Crystal record: Ba2LiAgP2 (C2/m)

Ba2LiAgP2 was derived from BaAgP (P63/mmc) by replacing 50% of the Ag by Li in an ordered pattern.

Structure relaxed by HSE06 in our DFT code. Relaxed separately: r2SCAN (our DFT code), the machine-learned potential MACE-MPA-0 and r2SCAN+rVV10 (our DFT code).

Computing times, on virtual CPUs of a shared AMD EPYC server
Method | k-points | One run
HSE06 (our DFT code) | 4×4×4 | 70 s on 4 CPUs
r2SCAN (our DFT code) | 6×6×6 | 2.8 min on 1 CPU
r2SCAN+rVV10 (our DFT code) | 6×6×6 | 1.7 min on 2 CPUs
TASK (GPAW) | 6×6×6 | not given
SCAN0 (VASP) | 3×3×3 | not given
MACE-MPA-0 | n/a | under 1 s on 1 CPU
One run is the wall time to compute the 12-atom cell from scratch, at fixed geometry with those k-points, plus any analysis of its bands, orbitals and charges, which differs between methods. Semilocal runs correct the energies, forces and stresses of HSE06 (our DFT code) for a coarse k-mesh, and a single run's time leaves them out.

The formation energy's elemental references include orthorhombic P. The HSE06 k-mesh is coarse, which can put its gap about 0.05 eV off.

The crystal is monoclinic, C2/m (No. 12), with a = 19.279 Å, b = 4.501 Å, c = 7.788 Å, β = 113.8°. Its sites are P 4i (0.6269, 0, 0.298), 4i (0.1232, 0, 0.785); Li 4i (0.1260, 0, 0.457); Ag 4i (0.3755, 0, 0.041); Ba 2a (0, 0, 0), 2d (0, 1/2, 1/2), 4i (0.2489, 0, 0.247).

At 0 K, HSE06 finds no imaginary vibration at the zone centre.

Property | Method and value
Band gap (eV) | HSE06 gives 1.20, r2SCAN gives 0.87, r2SCAN+rVV10 gives 0.83
Formation energy (eV/atom) | HSE06 gives −0.950, r2SCAN gives −1.000, MACE-MPA-0 gives −0.832, r2SCAN+rVV10 gives −1.005
Volume per atom (Å³) | HSE06 gives 25.77, r2SCAN gives 25.89, MACE-MPA-0 gives 25.94, r2SCAN+rVV10 gives 25.50
Bulk modulus (GPa) | MACE-MPA-0 gives 47
Harmonic-mean hole mass (m_e) | r2SCAN gives 0.26, r2SCAN+rVV10 gives 0.26
Shear modulus (GPa) | MACE-MPA-0 gives 28

In HSE06 the gap is indirect. SCAN0 typically makes a semiconductor's gap 0.7 eV too wide. The hybrid SCAN0 in the program VASP disagrees on the band gap, giving 2.06 eV. Local-orbital PBEsol in the program CP2K disagrees on the band gap, giving 0.43 eV.